Relaxed structures: TaNbW4

In TaNbW4, one Ta atom in 6 was replaced by Ti, Zr or Pb. All runs used one cell of 36 atoms, in which the atoms and the lattice relaxed.

TaNbW4 (P-3m1), relaxed in BEEF-vdW (VASP):
{"group": "P-3m1", "cell": {"a": 4.552, "c": 5.594}, "sites": [["Nb", "1b", 0, 0, 0.5], ["Ta", "1a", 0, 0, 0], ["W", "2d", "1/3", "2/3", 0.3307], ["W", "2d", "1/3", "2/3", 0.8311]]}

TaNbW4 (P-3m1), relaxed in HSE06 (our DFT code):
{"group": "P-3m1", "cell": {"a": 4.513, "c": 5.564}, "sites": [["Nb", "1b", 0, 0, 0.5], ["Ta", "1a", 0, 0, 0], ["W", "2d", "1/3", "2/3", 0.3301], ["W", "2d", "1/3", "2/3", 0.8304]]}

Ti substituting for Ta in TaNbW4 (P-3m1), 1 in 6, relaxed in r2SCAN (our DFT code):
{"group": "P-31m", "cell": {"a": 7.833, "c": 11.109}, "sites": [["Nb", "2e", 0, 0, 0.2491], ["Nb", "4h", "1/3", "2/3", 0.25], ["Ta", "1b", 0, 0, 0.5], ["Ta", "2c", "1/3", "2/3", 0], ["Ta", "2d", "1/3", "2/3", 0.5], ["Ti", "1a", 0, 0, 0], ["W", "6k", 0, 0.3326, 0.1641], ["W", "6k", 0, 0.3327, 0.9157], ["W", "6k", 0, 0.3331, 0.6656], ["W", "6k", 0, 0.3333, 0.4155]]}

Ti substituting for Ta in TaNbW4 (P-3m1), 1 in 6, relaxed in PBEsol (our DFT code):
{"group": "P-31m", "cell": {"a": 7.792, "c": 11.045}, "sites": [["Nb", "2e", 0, 0, 0.2489], ["Nb", "4h", "1/3", "2/3", 0.2499], ["Ta", "1b", 0, 0, 0.5], ["Ta", "2c", "1/3", "2/3", 0], ["Ta", "2d", "1/3", "2/3", 0.5], ["Ti", "1a", 0, 0, 0], ["W", "6k", 0, 0.3325, 0.916], ["W", "6k", 0, 0.3327, 0.1646], ["W", "6k", 0, 0.3331, 0.666], ["W", "6k", 0, 0.3333, 0.4156]]}

Ti substituting for Ta in TaNbW4 (P-3m1), 1 in 6, relaxed in BEEF-vdW (VASP):
{"group": "P-31m", "cell": {"a": 7.879, "c": 11.165}, "sites": [["Nb", "2e", 0, 0, 0.2488], ["Nb", "4h", "1/3", "2/3", 0.25], ["Ta", "1b", 0, 0, 0.5], ["Ta", "2c", "1/3", "2/3", 0], ["Ta", "2d", "1/3", "2/3", 0.5], ["Ti", "1a", 0, 0, 0], ["W", "6k", 0, 0.3324, 0.9158], ["W", "6k", 0, 0.3328, 0.1644], ["W", "6k", 0, 0.3331, 0.6658], ["W", "6k", 0, 0.3333, 0.4154]]}

Ti substituting for Ta in TaNbW4 (P-3m1), 1 in 6, relaxed in HSE06 (our DFT code):
{"group": "P-31m", "cell": {"a": 7.814, "c": 11.097}, "sites": [["Nb", "2e", 0, 0, 0.2492], ["Nb", "4h", "1/3", "2/3", 0.2501], ["Ta", "1b", 0, 0, 0.5], ["Ta", "2c", "1/3", "2/3", 0], ["Ta", "2d", "1/3", "2/3", 0.5], ["Ti", "1a", 0, 0, 0], ["W", "6k", 0, 0.3324, 0.164], ["W", "6k", 0, 0.3327, 0.9153], ["W", "6k", 0, 0.3331, 0.6656], ["W", "6k", 0, 0.3333, 0.4151]]}

Zr substituting for Ta in TaNbW4 (P-3m1), 1 in 6, relaxed in r2SCAN (our DFT code):
{"group": "P-31m", "cell": {"a": 7.854, "c": 11.138}, "sites": [["Nb", "2e", 0, 0, 0.2519], ["Nb", "4h", "1/3", "2/3", 0.251], ["Ta", "1b", 0, 0, 0.5], ["Ta", "2c", "1/3", "2/3", 0], ["Ta", "2d", "1/3", "2/3", 0.5], ["W", "6k", 0, 0.3331, 0.6649], ["W", "6k", 0, 0.3336, 0.416], ["W", "6k", 0, 0.3346, 0.1657], ["W", "6k", 0, 0.3363, 0.9144], ["Zr", "1a", 0, 0, 0]]}

Zr substituting for Ta in TaNbW4 (P-3m1), 1 in 6, relaxed in PBEsol (our DFT code):
{"group": "P-31m", "cell": {"a": 7.811, "c": 11.074}, "sites": [["Nb", "2e", 0, 0, 0.2516], ["Nb", "4h", "1/3", "2/3", 0.2509], ["Ta", "1b", 0, 0, 0.5], ["Ta", "2c", "1/3", "2/3", 0], ["Ta", "2d", "1/3", "2/3", 0.5], ["W", "6k", 0, 0.3331, 0.6652], ["W", "6k", 0, 0.3336, 0.4161], ["W", "6k", 0, 0.3346, 0.1661], ["W", "6k", 0, 0.3359, 0.9147], ["Zr", "1a", 0, 0, 0]]}

Zr substituting for Ta in TaNbW4 (P-3m1), 1 in 6, relaxed in BEEF-vdW (VASP):
{"group": "P-31m", "cell": {"a": 7.901, "c": 11.195}, "sites": [["Nb", "2e", 0, 0, 0.2518], ["Nb", "4h", "1/3", "2/3", 0.2509], ["Ta", "1b", 0, 0, 0.5], ["Ta", "2c", "1/3", "2/3", 0], ["Ta", "2d", "1/3", "2/3", 0.5], ["W", "6k", 0, 0.3331, 0.665], ["W", "6k", 0, 0.3336, 0.4159], ["W", "6k", 0, 0.3345, 0.1659], ["W", "6k", 0, 0.3361, 0.9144], ["Zr", "1a", 0, 0, 0]]}

Zr substituting for Ta in TaNbW4 (P-3m1), 1 in 6, relaxed in HSE06 (our DFT code):
{"group": "P-31m", "cell": {"a": 7.836, "c": 11.121}, "sites": [["Nb", "2e", 0, 0, 0.2519], ["Nb", "4h", "1/3", "2/3", 0.251], ["Ta", "1b", 0, 0, 0.5], ["Ta", "2c", "1/3", "2/3", 0], ["Ta", "2d", "1/3", "2/3", 0.5], ["W", "6k", 0, 0.3332, 0.6648], ["W", "6k", 0, 0.3336, 0.4156], ["W", "6k", 0, 0.3346, 0.1655], ["W", "6k", 0, 0.3362, 0.914], ["Zr", "1a", 0, 0, 0]]}

Pb substituting for Ta in TaNbW4 (P-3m1), 1 in 6, relaxed in r2SCAN (our DFT code):
{"group": "P-31m", "cell": {"a": 7.864, "c": 11.162}, "sites": [["Nb", "2e", 0, 0, 0.2547], ["Nb", "4h", "1/3", "2/3", 0.2507], ["Pb", "1a", 0, 0, 0], ["Ta", "1b", 0, 0, 0.5], ["Ta", "2c", "1/3", "2/3", 0], ["Ta", "2d", "1/3", "2/3", 0.5], ["W", "6k", 0, 0.3314, 0.1651], ["W", "6k", 0, 0.3329, 0.4156], ["W", "6k", 0, 0.3351, 0.6652], ["W", "6k", 0, 0.3399, 0.913]]}

Pb substituting for Ta in TaNbW4 (P-3m1), 1 in 6, relaxed in PBEsol (our DFT code):
{"group": "P-31m", "cell": {"a": 7.819, "c": 11.103}, "sites": [["Nb", "2e", 0, 0, 0.255], ["Nb", "4h", "1/3", "2/3", 0.2509], ["Pb", "1a", 0, 0, 0], ["Ta", "1b", 0, 0, 0.5], ["Ta", "2c", "1/3", "2/3", 0], ["Ta", "2d", "1/3", "2/3", 0.5], ["W", "6k", 0, 0.3318, 0.1658], ["W", "6k", 0, 0.333, 0.4159], ["W", "6k", 0, 0.335, 0.6654], ["W", "6k", 0, 0.3403, 0.9133]]}

Pb substituting for Ta in TaNbW4 (P-3m1), 1 in 6, relaxed in BEEF-vdW (VASP):
{"group": "P-31m", "cell": {"a": 7.91, "c": 11.224}, "sites": [["Nb", "2e", 0, 0, 0.255], ["Nb", "4h", "1/3", "2/3", 0.2509], ["Pb", "1a", 0, 0, 0], ["Ta", "1b", 0, 0, 0.5], ["Ta", "2c", "1/3", "2/3", 0], ["Ta", "2d", "1/3", "2/3", 0.5], ["W", "6k", 0, 0.332, 0.1656], ["W", "6k", 0, 0.333, 0.4157], ["W", "6k", 0, 0.335, 0.6652], ["W", "6k", 0, 0.3403, 0.9129]]}

Pb substituting for Ta in TaNbW4 (P-3m1), 1 in 6, relaxed in HSE06 (our DFT code):
{"group": "P-31m", "cell": {"a": 7.852, "c": 11.13}, "sites": [["Nb", "2e", 0, 0, 0.2545], ["Nb", "4h", "1/3", "2/3", 0.2504], ["Pb", "1a", 0, 0, 0], ["Ta", "1b", 0, 0, 0.5], ["Ta", "2c", "1/3", "2/3", 0], ["Ta", "2d", "1/3", "2/3", 0.5], ["W", "6k", 0, 0.3308, 0.1647], ["W", "6k", 0, 0.3327, 0.4151], ["W", "6k", 0, 0.3353, 0.6653], ["W", "6k", 0, 0.3394, 0.9127]]}
